Relaxed structures: Sr2TiNbO6

In Sr2TiNbO6, every Sr atom was replaced by Ca, Ba or Pb. Each began in the structure of Sr2TiNbO6, and the atoms and the lattice relaxed within its symmetry.

Ca2TiNbO6 (P4/mmm), held on the lattice of Sr2TiNbO6, relaxed in PBE (GPAW):
{"group": "P4/mmm", "cell": {"a": 4.004, "c": 8.005}, "sites": [["Ca", "2h", 0.5, 0.5, 0.2242], ["Nb", "1b", 0, 0, 0.5], ["O", "2e", 0, 0.5, 0.5], ["O", "2f", 0, 0.5, 0], ["O", "2g", 0, 0, 0.2484], ["Ti", "1a", 0, 0, 0]]}
